Relaxed structures from a DFT study of interstitial As in MoSe2 (P63/mmc)

They can include metastable forms and reference structures, such as a clean host or a free molecule. Learned potentials proposed many of the starting structures, and made any amorphous part.

A periodic cell (AsMo18Se36, charge -3), relaxed in r2SCAN+rVV10:
55
Lattice="9.916 0 0 4.958 8.5875 0 0 0 13.0926" pbc="T T T"
Se 4.961 0.988 1.748
Se 9.918 3.801 1.739
Se 8.251 6.691 1.738
Se 11.58 6.692 1.744
Se 1.673 0.969 1.776
Se 8.249 0.963 1.771
Se 3.331 3.818 1.758
Se 6.596 3.812 1.762
Se 4.955 6.672 1.765
Mo 9.917 1.907 3.434
Mo 8.257 4.763 3.391
Mo 11.571 4.758 3.388
Mo 6.604 7.636 3.43
Mo 13.223 7.635 3.431
Mo 9.907 7.658 3.383
Mo 3.317 1.922 3.461
Mo 6.592 1.929 3.467
Mo 4.967 4.745 3.477
Se 8.283 6.677 5.046
Se 11.541 6.672 5.046
Se 1.656 0.956 5.089
Se 4.955 0.952 5.092
Se 8.263 0.96 5.085
Se 3.291 3.828 5.091
Se 6.636 3.828 5.095
Se 9.919 3.838 5.059
Se 4.96 6.682 5.088
Se 3.332 1.915 8.04
Se 6.59 1.911 8.04
Se 9.914 1.906 7.998
Se 4.954 4.749 8.028
Se 8.238 4.76 7.992
Se 11.582 4.76 7.995
Se 6.61 7.627 8.001
Se 9.918 7.635 7.994
Se 13.218 7.631 7.996
Mo 9.907 3.843 9.611
Mo 8.281 6.66 9.619
Mo 11.557 6.665 9.624
Mo 4.967 0.929 9.702
Mo 1.651 0.952 9.655
Mo 8.269 0.951 9.656
Mo 3.302 3.83 9.698
Mo 6.616 3.824 9.695
Mo 4.956 6.681 9.652
Se 3.294 1.895 11.342
Se 6.622 1.896 11.348
Se 9.918 1.918 11.318
Se 4.955 4.786 11.347
Se 8.277 4.776 11.324
Se 11.543 4.77 11.329
Se 6.624 7.625 11.316
Se 9.913 7.6 11.338
Se 13.201 7.619 11.312
As 14.872 8.585 13.09

A periodic cell (AsMo18Se36, charge -1), relaxed in r2SCAN+rVV10:
55
Lattice="9.916 0 0 4.958 8.5875 0 0 0 13.0926" pbc="T T T"
Se 9.916 3.826 1.432
Se 1.677 0.935 1.459
Se 4.953 0.936 1.502
Se 8.238 0.929 1.458
Se 3.337 3.796 1.47
Se 6.581 3.789 1.469
Se 4.96 6.652 1.49
Se 8.27 6.701 1.454
Se 11.56 6.696 1.455
Mo 3.3 1.898 3.141
Mo 6.606 1.892 3.14
Mo 9.912 1.873 3.066
Mo 4.96 4.742 3.149
Mo 8.214 4.797 3.068
Mo 11.611 4.792 3.07
Mo 6.622 7.613 3.116
Mo 13.209 7.607 3.117
Mo 9.913 7.611 3.151
Se 9.915 3.897 4.569
Se 1.643 0.924 4.75
Se 8.27 0.92 4.745
Se 4.956 0.94 4.813
Se 3.292 3.814 4.803
Se 6.63 3.806 4.803
Se 4.961 6.67 4.794
Se 8.25 6.664 4.795
Se 11.58 6.662 4.797
Se 9.912 2.498 6.686
Se 3.272 1.879 8.337
Se 6.636 1.87 8.338
Se 4.96 4.756 8.327
Se 6.621 7.63 8.342
Se 13.212 7.639 8.341
Se 8.309 4.743 8.375
Se 11.522 4.747 8.378
Se 9.907 7.606 8.352
As 9.918 1.857 8.764
Mo 4.955 0.964 9.989
Mo 3.301 3.8 9.986
Mo 6.625 3.792 9.987
Mo 4.959 6.681 9.985
Mo 8.236 6.651 10.016
Mo 11.591 6.661 10.011
Mo 1.752 0.873 10.102
Mo 8.172 0.879 10.101
Mo 9.917 3.898 10.145
Se 4.961 4.756 11.617
Se 9.911 7.625 11.631
Se 3.354 1.923 11.684
Se 6.558 1.912 11.685
Se 9.916 1.867 11.71
Se 8.198 4.777 11.707
Se 11.632 4.785 11.704
Se 6.603 7.558 11.697
Se 13.226 7.562 11.696

A periodic cell (AsMo18Se36, charge +1, atomic moments summing to 1.6 μB), relaxed in r2SCAN+rVV10:
55
Lattice="9.916 0 0 4.958 8.5875 0 0 0 13.0926" pbc="T T T"
Se 4.958 0.966 1.723
Se 8.241 0.988 1.745
Se 3.316 3.808 1.716
Se 6.6 3.81 1.703
Se 9.914 3.815 1.707
Se 4.963 6.683 1.728
Se 8.263 6.678 1.702
Se 11.563 6.676 1.702
Se 1.706 0.996 1.773
Mo 3.338 1.929 3.419
Mo 6.584 1.93 3.402
Mo 9.919 1.918 3.392
Mo 4.962 4.75 3.381
Mo 8.249 4.764 3.359
Mo 11.568 4.763 3.362
Mo 6.626 7.639 3.381
Mo 9.908 7.627 3.363
Mo 13.204 7.636 3.37
Se 1.664 0.96 5.046
Se 8.257 0.958 5.034
Se 3.308 3.839 5.049
Se 6.604 3.827 5.044
Se 9.912 3.829 5.024
Se 4.957 6.683 5.018
Se 8.267 6.67 5.023
Se 11.56 6.672 5.019
Se 4.967 0.936 5.054
Se 11.565 4.748 8.037
Se 8.269 4.761 8.042
Se 13.21 7.627 8.04
Se 9.906 7.651 8.032
Se 3.313 1.916 8.068
Se 6.607 1.917 8.063
Se 9.917 1.905 8.068
Se 4.962 4.758 8.062
Se 6.617 7.63 8.053
Mo 8.248 0.949 9.705
Mo 1.67 0.952 9.716
Mo 4.965 0.961 9.723
Mo 3.305 3.825 9.724
Mo 6.625 3.823 9.727
Mo 9.912 3.837 9.705
Mo 4.955 6.67 9.694
Mo 8.289 6.658 9.684
Mo 11.535 6.659 9.667
Se 6.633 7.6 11.341
Se 13.167 7.591 11.312
Se 3.311 1.911 11.384
Se 6.611 1.909 11.384
Se 9.911 1.905 11.358
Se 4.96 4.773 11.379
Se 8.274 4.777 11.383
Se 11.557 4.779 11.37
Se 9.916 7.622 11.363
As 14.871 8.585 13.09

A periodic cell (AsMo18Se36, charge +3), relaxed in r2SCAN+rVV10:
55
Lattice="9.916 0 0 4.958 8.5875 0 0 0 13.0926" pbc="T T T"
Se 1.658 0.965 1.716
Se 4.962 0.961 1.685
Se 8.255 0.967 1.714
Se 3.312 3.825 1.684
Se 6.611 3.825 1.672
Se 9.918 3.837 1.683
Se 4.958 6.664 1.71
Se 8.274 6.679 1.681
Se 11.564 6.68 1.684
Mo 3.327 1.924 3.338
Mo 6.585 1.93 3.339
Mo 9.911 1.928 3.348
Mo 4.961 4.742 3.348
Mo 8.251 4.769 3.342
Mo 11.572 4.77 3.343
Mo 6.621 7.624 3.347
Mo 9.913 7.637 3.343
Mo 13.205 7.626 3.351
Se 1.667 0.966 4.992
Se 4.961 0.965 5.007
Se 8.254 0.966 4.996
Se 3.316 3.817 5.013
Se 6.609 3.818 5.016
Se 9.917 3.83 5.003
Se 4.961 6.672 4.999
Se 8.268 6.681 5.003
Se 11.568 6.682 5.006
Se 3.307 1.907 8.08
Se 6.605 1.907 8.082
Se 9.913 1.915 8.087
Se 4.956 4.758 8.083
Se 8.265 4.769 8.071
Se 11.557 4.769 8.073
Se 6.62 7.621 8.089
Se 9.912 7.622 8.079
Se 13.207 7.621 8.096
Mo 1.669 0.961 9.735
Mo 4.962 0.951 9.744
Mo 8.252 0.965 9.738
Mo 3.302 3.819 9.743
Mo 6.622 3.819 9.744
Mo 9.913 3.843 9.739
Mo 4.964 6.66 9.738
Mo 8.288 6.658 9.747
Mo 11.544 6.662 9.748
Se 3.311 1.909 11.402
Se 6.601 1.91 11.405
Se 9.918 1.921 11.377
Se 4.957 4.75 11.403
Se 8.262 4.762 11.414
Se 11.561 4.761 11.402
Se 6.621 7.625 11.372
Se 9.911 7.626 11.402
Se 13.213 7.624 11.366
As 14.866 8.582 13.09

A periodic cell (AsMo18Se36, charge -2, atomic moments summing to 0.8 μB), relaxed in r2SCAN+rVV10:
55
Lattice="9.916 0 0 4.958 8.5875 0 0 0 13.0926" pbc="T T T"
Se 4.957 0.982 1.748
Se 9.916 3.804 1.737
Se 8.253 6.688 1.733
Se 11.572 6.686 1.737
Se 1.69 0.983 1.79
Se 8.253 0.968 1.766
Se 3.324 3.813 1.753
Se 6.593 3.808 1.753
Se 4.96 6.676 1.761
Mo 9.927 1.909 3.43
Mo 8.253 4.764 3.385
Mo 11.568 4.757 3.388
Mo 6.617 7.646 3.422
Mo 9.904 7.648 3.386
Mo 13.217 7.636 3.414
Mo 3.324 1.926 3.467
Mo 6.591 1.923 3.456
Mo 4.96 4.748 3.456
Se 8.277 6.673 5.046
Se 11.545 6.671 5.043
Se 4.962 0.944 5.09
Se 1.66 0.959 5.092
Se 8.265 0.958 5.073
Se 3.293 3.835 5.089
Se 6.622 3.824 5.082
Se 9.914 3.837 5.055
Se 4.96 6.685 5.07
Se 3.329 1.916 8.043
Se 6.596 1.915 8.04
Se 9.913 1.902 8.016
Se 4.96 4.751 8.031
Se 8.251 4.764 8.004
Se 11.581 4.752 7.997
Se 6.608 7.629 8.013
Se 9.912 7.644 7.995
Se 13.214 7.629 7.994
Mo 9.914 3.839 9.63
Mo 8.283 6.665 9.631
Mo 11.55 6.662 9.619
Mo 4.97 0.939 9.7
Mo 8.257 0.942 9.664
Mo 1.657 0.951 9.672
Mo 3.306 3.83 9.698
Mo 6.621 3.824 9.701
Mo 4.946 6.678 9.656
Se 3.302 1.901 11.349
Se 9.914 1.913 11.324
Se 4.957 4.783 11.349
Se 8.281 4.78 11.333
Se 11.549 4.775 11.333
Se 6.62 7.62 11.32
Se 9.917 7.605 11.338
Se 13.184 7.604 11.297
Se 6.62 1.9 11.353
As 4.957 8.587 13.09

A periodic cell (AsMo18Se36, atomic moments summing to 0.8 μB), relaxed in r2SCAN+rVV10:
55
Lattice="9.916 0 0 4.958 8.5875 0 0 0 13.0926" pbc="T T T"
Se 1.663 0.943 1.478
Se 4.952 0.935 1.5
Se 8.252 0.938 1.479
Se 3.331 3.802 1.479
Se 6.593 3.8 1.479
Se 9.917 3.826 1.47
Se 4.96 6.649 1.485
Se 8.27 6.689 1.468
Se 11.556 6.685 1.466
Mo 3.306 1.902 3.143
Mo 6.595 1.9 3.14
Mo 9.913 1.891 3.112
Mo 8.223 4.793 3.105
Mo 11.608 4.788 3.103
Mo 6.618 7.603 3.121
Mo 13.211 7.594 3.119
Mo 4.96 4.746 3.157
Mo 9.911 7.614 3.158
Se 1.677 0.901 4.744
Se 8.23 0.893 4.734
Se 9.919 3.919 4.654
Se 4.955 0.946 4.816
Se 3.303 3.813 4.814
Se 6.621 3.807 4.814
Se 4.96 6.664 4.803
Se 8.249 6.672 4.808
Se 11.579 6.668 4.807
Se 9.869 2.24 6.639
Se 3.281 1.886 8.33
Se 6.631 1.879 8.335
Se 4.962 4.764 8.325
Se 8.286 4.759 8.341
Se 11.543 4.759 8.342
Se 6.621 7.642 8.331
Se 9.908 7.618 8.338
Se 13.214 7.652 8.332
As 9.922 1.859 8.782
Mo 4.957 0.973 9.982
Mo 3.296 3.805 9.976
Mo 6.631 3.797 9.98
Mo 4.96 6.697 9.977
Mo 8.239 6.657 9.995
Mo 11.593 6.664 9.989
Mo 1.77 0.883 10.093
Mo 8.16 0.891 10.095
Mo 9.918 3.919 10.096
Se 4.962 4.766 11.605
Se 9.914 7.625 11.617
Se 3.359 1.932 11.685
Se 6.557 1.922 11.687
Se 9.92 1.892 11.688
Se 8.216 4.784 11.689
Se 11.619 4.79 11.684
Se 6.612 7.565 11.689
Se 13.217 7.571 11.686

A periodic cell (AsMo18Se36, atomic moments summing to 2.4 μB), relaxed in r2SCAN+rVV10:
{"group": "P-1", "cell": {"a": 9.916, "b": 9.916, "c": 13.093, "alpha": 90.0, "beta": 90.0, "gamma": 120.0}, "sites": [["As", "1a", 0, 0, 0], ["Mo", "2i", 0.1106, 0.5557, 0.7419], ["Mo", "2i", 0.1113, 0.8885, 0.7398], ["Mo", "2i", 0.1116, 0.2235, 0.7397], ["Mo", "2i", 0.2234, 0.1117, 0.2604], ["Mo", "2i", 0.2242, 0.4477, 0.2625], ["Mo", "2i", 0.2247, 0.7767, 0.2626], ["Mo", "2i", 0.4444, 0.8892, 0.7418], ["Mo", "2i", 0.4446, 0.5558, 0.7419], ["Mo", "2i", 0.4478, 0.2235, 0.737], ["Se", "2i", 0.11, 0.5552, 0.3876], ["Se", "2i", 0.1117, 0.223, 0.3867], ["Se", "2i", 0.1118, 0.8892, 0.3865], ["Se", "2i", 0.1137, 0.5573, 0.1332], ["Se", "2i", 0.1139, 0.8871, 0.1358], ["Se", "2i", 0.1142, 0.2276, 0.136], ["Se", "2i", 0.2213, 0.7777, 0.8684], ["Se", "2i", 0.2213, 0.4435, 0.8683], ["Se", "2i", 0.2219, 0.1108, 0.6134], ["Se", "2i", 0.2223, 0.7767, 0.615], ["Se", "2i", 0.2226, 0.446, 0.615], ["Se", "2i", 0.2263, 0.1131, 0.8644], ["Se", "2i", 0.4444, 0.2224, 0.1316], ["Se", "2i", 0.4444, 0.8879, 0.1331], ["Se", "2i", 0.4446, 0.5575, 0.1333], ["Se", "2i", 0.4459, 0.8914, 0.3879], ["Se", "2i", 0.4459, 0.5551, 0.3878], ["Se", "2i", 0.4464, 0.2234, 0.3852]]}

A periodic cell (AsMo18Se36, charge +2, atomic moments summing to 0.8 μB), relaxed in r2SCAN+rVV10:
55
Lattice="9.916 0 0 4.958 8.5875 0 0 0 13.0926" pbc="T T T"
Se 4.954 0.961 1.71
Se 8.262 0.983 1.747
Se 3.309 3.814 1.707
Se 6.605 3.817 1.692
Se 9.915 3.821 1.704
Se 4.968 6.679 1.728
Se 8.262 6.68 1.699
Se 11.566 6.679 1.697
Se 1.683 0.987 1.771
Mo 3.333 1.926 3.392
Mo 6.585 1.925 3.371
Mo 9.918 1.926 3.396
Mo 4.959 4.747 3.367
Mo 8.25 4.766 3.357
Mo 11.568 4.768 3.358
Mo 6.623 7.633 3.383
Mo 9.911 7.63 3.357
Mo 13.208 7.632 3.369
Se 4.966 0.948 5.035
Se 1.666 0.962 5.039
Se 8.251 0.96 5.026
Se 3.31 3.83 5.037
Se 6.603 3.818 5.03
Se 9.913 3.835 5.025
Se 4.956 6.673 5.018
Se 8.269 6.672 5.022
Se 11.564 6.677 5.016
Se 11.563 4.757 8.049
Se 13.207 7.625 8.047
Se 3.309 1.91 8.07
Se 6.605 1.915 8.064
Se 9.918 1.914 8.068
Se 4.961 4.753 8.061
Se 8.27 4.769 8.056
Se 6.622 7.627 8.06
Se 9.908 7.639 8.051
Mo 1.665 0.955 9.717
Mo 4.963 0.958 9.729
Mo 8.25 0.955 9.703
Mo 3.305 3.819 9.727
Mo 6.623 3.821 9.729
Mo 9.915 3.84 9.719
Mo 4.956 6.662 9.691
Mo 8.288 6.663 9.715
Mo 11.54 6.662 9.694
Se 6.612 7.605 11.34
Se 13.191 7.601 11.314
Se 3.308 1.908 11.389
Se 6.612 1.907 11.387
Se 9.906 1.909 11.358
Se 4.959 4.766 11.382
Se 8.268 4.77 11.394
Se 11.564 4.773 11.379
Se 9.919 7.627 11.376
As 14.872 8.586 13.09

A periodic cell (AsMo38Se76, atomic moments summing to 0.8 μB), relaxed in r2SCAN+rVV10:
115
Lattice="-11.5687 -8.5875 0 -13.2214 5.725 0 -6.6107 0 -13.0926" pbc="T T T"
Se -16.501 -7.65 -11.485
Se -21.535 -4.759 -11.459
Se -14.829 -4.762 -11.466
Se -18.181 -4.737 -11.496
Se -8.287 0.932 -11.477
Se -19.833 3.776 -11.458
Se -24.799 -4.77 -11.39
Se -26.412 -1.914 -11.414
Se -23.147 -1.897 -11.391
Se -19.854 -1.856 -11.445
Se -16.513 -1.852 -11.445
Se -13.219 -1.902 -11.395
Se -9.948 -1.941 -11.424
Se -24.786 0.948 -11.394
Se -11.602 0.947 -11.412
Se -21.501 0.955 -11.4
Se -18.179 0.958 -11.404
Se -14.871 0.965 -11.393
Se -16.497 3.792 -11.423
Mo -18.177 -6.684 -9.862
Mo -14.86 -6.672 -9.809
Mo -19.881 -3.782 -9.843
Mo -16.481 -3.779 -9.847
Mo -18.184 -0.955 -9.762
Mo -8.273 -0.994 -9.818
Mo -19.838 1.901 -9.754
Mo -9.935 1.921 -9.805
Mo -18.171 4.742 -9.82
Mo -26.449 -3.815 -9.741
Mo -23.145 -3.813 -9.744
Mo -13.219 -3.816 -9.749
Mo -24.792 -0.951 -9.729
Mo -11.568 -0.955 -9.743
Mo -21.492 -0.944 -9.742
Mo -14.873 -0.941 -9.743
Mo -23.145 1.904 -9.734
Mo -16.526 1.906 -9.738
Mo -13.229 1.913 -9.73
Se -18.173 -4.673 -8.312
Se -16.503 -7.668 -8.221
Se -8.294 0.908 -8.228
Se -21.467 -4.771 -8.121
Se -14.896 -4.771 -8.127
Se -11.579 -4.766 -8.07
Se -26.47 -1.895 -8.092
Se -23.138 -1.909 -8.073
Se -19.838 -1.92 -8.113
Se -16.525 -1.918 -8.114
Se -13.221 -1.907 -8.081
Se -9.903 -1.902 -8.094
Se -18.187 0.945 -8.088
Se -21.483 0.959 -8.075
Se -14.878 0.957 -8.067
Se -11.552 0.967 -8.094
Se -19.831 3.825 -8.127
Se -16.549 3.825 -8.095
Se -13.226 3.827 -8.072
Se -18.301 -6.375 -6.333
Se -11.574 -6.686 -4.789
Se -23.1 -3.834 -4.762
Se -13.253 -3.83 -4.764
Se -9.916 -3.801 -4.791
Se -21.465 -0.956 -4.785
Se -18.178 -0.967 -4.756
Se -14.882 -0.965 -4.788
Se -11.553 -0.943 -4.763
Se -19.827 1.947 -4.764
Se -16.531 1.921 -4.791
Se -13.205 1.909 -4.789
Se -14.883 4.782 -4.766
Se -14.92 -6.692 -4.69
Se -19.792 -3.832 -4.672
Se -16.568 -3.843 -4.679
Se -8.255 -0.901 -4.686
Se -4.963 -0.903 -4.693
Se -9.869 1.895 -4.682
As -6.608 1.879 -4.184
Mo -13.205 -7.623 -3.093
Mo -14.876 -4.769 -3.053
Mo -11.564 -4.773 -3.133
Mo -8.267 -4.765 -3.131
Mo -23.128 -1.899 -3.131
Mo -19.844 -1.89 -3.077
Mo -16.508 -1.895 -3.084
Mo -13.222 -1.901 -3.125
Mo -9.913 -1.923 -3.091
Mo -6.607 -1.902 -3.055
Mo -18.172 0.959 -3.122
Mo -14.872 0.956 -3.141
Mo -11.581 0.967 -3.088
Mo -16.523 3.802 -3.094
Mo -13.22 3.816 -3.126
Mo -21.477 -4.769 -3.047
Mo -18.182 -4.645 -2.889
Mo -8.385 0.894 -2.89
Mo -4.835 0.89 -2.898
Se -11.54 -6.671 -1.466
Se -23.166 -3.794 -1.454
Se -13.188 -3.797 -1.456
Se -9.923 -3.84 -1.463
Se -6.61 -3.846 -1.455
Se -11.583 -0.961 -1.454
Se -21.504 -0.925 -1.458
Se -14.85 -0.926 -1.46
Se -16.512 1.885 -1.464
Se -13.251 1.916 -1.464
Se -14.856 4.762 -1.456
Se -18.172 -0.927 -1.444
Se -14.768 -6.649 -1.345
Se -19.902 -3.739 -1.335
Se -16.455 -3.739 -1.342
Se -8.289 -1.055 -1.345
Se -4.926 -1.055 -1.347
Se -10.021 1.939 -1.336
Se -6.609 1.905 -1.288

A periodic cell (AsMo38Se76, charge -1), relaxed in r2SCAN+rVV10:
115
Lattice="-11.5687 -8.5875 0 -13.2214 5.725 0 -6.6107 0 -13.0926" pbc="T T T"
Se -16.488 -7.656 -11.507
Se -21.544 -4.763 -11.476
Se -14.816 -4.763 -11.482
Se -18.18 -4.731 -11.549
Se -19.855 -1.831 -11.472
Se -16.51 -1.831 -11.468
Se -8.296 0.925 -11.506
Se -19.834 3.79 -11.453
Se -24.8 -4.766 -11.39
Se -26.408 -1.911 -11.414
Se -23.149 -1.887 -11.396
Se -13.216 -1.895 -11.399
Se -9.945 -1.932 -11.418
Se -11.601 0.949 -11.412
Se -24.779 0.956 -11.393
Se -21.5 0.971 -11.402
Se -18.176 0.977 -11.408
Se -14.867 0.977 -11.392
Se -16.495 3.8 -11.418
Mo -18.179 -6.689 -9.91
Mo -19.879 -3.767 -9.893
Mo -16.483 -3.769 -9.893
Mo -14.868 -6.67 -9.818
Mo -23.141 -3.808 -9.754
Mo -13.219 -3.811 -9.755
Mo -8.273 -0.969 -9.817
Mo -21.489 -0.933 -9.752
Mo -18.183 -0.946 -9.78
Mo -14.873 -0.935 -9.751
Mo -19.837 1.912 -9.755
Mo -9.921 1.915 -9.818
Mo -18.17 4.757 -9.82
Mo -26.445 -3.809 -9.738
Mo -11.567 -0.95 -9.743
Mo -24.79 -0.943 -9.73
Mo -23.142 1.913 -9.731
Mo -16.524 1.914 -9.736
Mo -13.223 1.918 -9.729
Se -18.181 -4.678 -8.393
Se -16.534 -7.637 -8.225
Se -8.254 0.952 -8.223
Se -21.444 -4.764 -8.147
Se -14.916 -4.763 -8.148
Se -11.582 -4.758 -8.07
Se -26.475 -1.885 -8.095
Se -23.129 -1.904 -8.08
Se -19.831 -1.926 -8.136
Se -16.531 -1.926 -8.136
Se -13.226 -1.903 -8.086
Se -9.897 -1.885 -8.091
Se -18.187 0.946 -8.094
Se -21.478 0.964 -8.076
Se -14.875 0.958 -8.068
Se -11.536 0.974 -8.096
Se -19.831 3.842 -8.128
Se -16.55 3.837 -8.094
Se -13.216 3.834 -8.073
Se -18.171 -6.172 -6.287
Se -11.58 -6.682 -4.783
Se -23.095 -3.832 -4.755
Se -13.262 -3.826 -4.754
Se -9.913 -3.8 -4.787
Se -21.457 -0.967 -4.77
Se -14.891 -0.971 -4.771
Se -11.551 -0.938 -4.758
Se -19.824 1.943 -4.754
Se -16.536 1.918 -4.78
Se -13.205 1.911 -4.784
Se -14.89 4.786 -4.76
Se -14.932 -6.687 -4.673
Se -18.178 -0.978 -4.732
Se -8.245 -0.891 -4.681
Se -4.968 -0.894 -4.681
Se -9.853 1.902 -4.674
Se -19.765 -3.847 -4.634
Se -16.59 -3.849 -4.635
As -6.608 1.886 -4.187
Mo -13.209 -7.619 -3.085
Mo -11.565 -4.768 -3.128
Mo -8.267 -4.767 -3.124
Mo -23.134 -1.898 -3.123
Mo -13.218 -1.897 -3.116
Mo -9.907 -1.918 -3.089
Mo -18.174 0.956 -3.106
Mo -14.87 0.959 -3.131
Mo -11.576 0.974 -3.085
Mo -16.528 3.802 -3.087
Mo -13.222 3.819 -3.123
Mo -21.48 -4.764 -3.032
Mo -14.875 -4.763 -3.033
Mo -19.845 -1.894 -3.048
Mo -16.508 -1.894 -3.05
Mo -6.606 -1.905 -3.047
Mo -8.369 0.891 -2.878
Mo -4.847 0.888 -2.878
Mo -18.177 -4.657 -2.828
Se -11.544 -6.665 -1.461
Se -9.923 -3.835 -1.462
Se -11.575 -0.954 -1.452
Se -16.511 1.887 -1.455
Se -13.247 1.921 -1.46
Se -14.86 4.763 -1.453
Se -23.174 -3.792 -1.447
Se -13.181 -3.791 -1.446
Se -6.613 -3.847 -1.445
Se -21.515 -0.923 -1.445
Se -18.174 -0.925 -1.418
Se -14.841 -0.918 -1.445
Se -14.771 -6.648 -1.336
Se -19.917 -3.74 -1.305
Se -16.44 -3.736 -1.306
Se -8.286 -1.059 -1.337
Se -4.927 -1.061 -1.335
Se -10.017 1.94 -1.332
Se -6.609 1.888 -1.256

A periodic cell (AsMo38Se76, charge +1, atomic moments summing to 1.6 μB), relaxed in r2SCAN+rVV10:
115
Lattice="-11.5687 -8.5875 0 -13.2214 5.725 0 -6.6107 0 -13.0926" pbc="T T T"
Se -16.514 -1.929 -11.45
Se -21.481 0.942 -11.455
Se -18.173 0.94 -11.457
Se -14.878 0.955 -11.452
Se -16.472 -7.577 -11.352
Se -24.79 -4.765 -11.434
Se -21.489 -4.772 -11.417
Se -18.17 -4.78 -11.416
Se -14.849 -4.771 -11.42
Se -26.43 -1.897 -11.418
Se -23.135 -1.914 -11.448
Se -19.826 -1.929 -11.45
Se -13.206 -1.903 -11.447
Se -9.906 -1.891 -11.434
Se -24.776 0.958 -11.44
Se -11.568 0.969 -11.422
Se -8.302 1.013 -11.352
Se -19.824 3.841 -11.386
Se -16.521 3.833 -11.431
Mo -26.437 -3.813 -9.768
Mo -23.136 -3.806 -9.772
Mo -19.827 -3.82 -9.768
Mo -16.512 -3.82 -9.77
Mo -13.204 -3.803 -9.776
Mo -24.767 -0.951 -9.775
Mo -21.479 -0.96 -9.795
Mo -18.169 -0.963 -9.799
Mo -14.87 -0.955 -9.794
Mo -11.564 -0.948 -9.776
Mo -23.119 1.915 -9.787
Mo -19.825 1.873 -9.785
Mo -16.534 1.907 -9.79
Mo -13.234 1.906 -9.778
Mo -18.171 -6.656 -9.717
Mo -14.814 -6.646 -9.708
Mo -8.281 -0.937 -9.742
Mo -9.962 1.941 -9.708
Mo -18.149 4.788 -9.741
Se -16.495 -7.617 -8.074
Se -11.546 -4.762 -8.125
Se -21.491 -4.735 -8.086
Se -18.168 -4.743 -8.091
Se -14.844 -4.731 -8.087
Se -26.392 -1.911 -8.088
Se -23.118 -1.899 -8.119
Se -19.82 -1.901 -8.132
Se -16.518 -1.901 -8.129
Se -13.219 -1.897 -8.124
Se -9.923 -1.914 -8.108
Se -21.475 0.942 -8.129
Se -18.176 0.937 -8.13
Se -14.887 0.948 -8.132
Se -11.607 0.948 -8.092
Se -8.278 0.969 -8.075
Se -19.827 3.8 -8.12
Se -16.51 3.802 -8.107
Se -13.219 3.813 -8.119
Se -18.182 -6.675 -4.974
Se -14.891 -6.665 -4.986
Se -11.574 -6.663 -4.972
Se -23.123 -3.832 -5.017
Se -19.794 -3.811 -5
Se -16.514 -3.81 -4.961
Se -13.225 -3.8 -4.962
Se -9.926 -3.805 -4.964
Se -18.182 -0.966 -4.969
Se -14.882 -0.962 -4.963
Se -11.58 -0.963 -4.961
Se -8.282 -0.964 -4.974
Se -5.009 -0.952 -5.005
Se -21.477 -0.949 -4.984
Se -19.855 1.899 -4.968
Se -16.557 1.868 -5.005
Se -13.233 1.88 -5.002
Se -9.91 1.872 -5.006
Se -14.906 4.755 -5.019
Mo -13.251 -7.651 -3.352
Mo -21.438 -4.803 -3.385
Mo -16.587 3.783 -3.385
Mo -13.23 3.793 -3.376
Mo -18.167 -4.769 -3.314
Mo -14.867 -4.77 -3.303
Mo -8.282 -4.778 -3.306
Mo -11.575 -4.737 -3.308
Mo -23.12 -1.926 -3.35
Mo -19.836 -1.915 -3.317
Mo -16.53 -1.908 -3.299
Mo -13.232 -1.901 -3.294
Mo -9.922 -1.903 -3.298
Mo -6.634 -1.912 -3.317
Mo -18.197 0.94 -3.316
Mo -8.265 0.944 -3.321
Mo -4.964 0.95 -3.325
Mo -14.888 0.957 -3.323
Mo -11.574 0.957 -3.324
Se -14.879 -6.696 -1.662
Se -11.577 -6.704 -1.706
Se -23.099 -3.876 -1.741
Se -19.833 -3.832 -1.67
Se -6.625 -3.821 -1.653
Se -21.494 -0.972 -1.659
Se -4.971 -0.966 -1.675
Se -16.551 1.909 -1.673
Se -13.231 1.917 -1.676
Se -9.911 1.909 -1.675
Se -6.61 1.902 -1.659
Se -14.928 4.714 -1.74
Se -16.522 -3.818 -1.64
Se -13.228 -3.803 -1.636
Se -9.92 -3.805 -1.638
Se -18.195 -0.96 -1.646
Se -14.887 -0.934 -1.642
Se -11.575 -0.934 -1.643
Se -8.266 -0.949 -1.644
As 0 -0.001 0
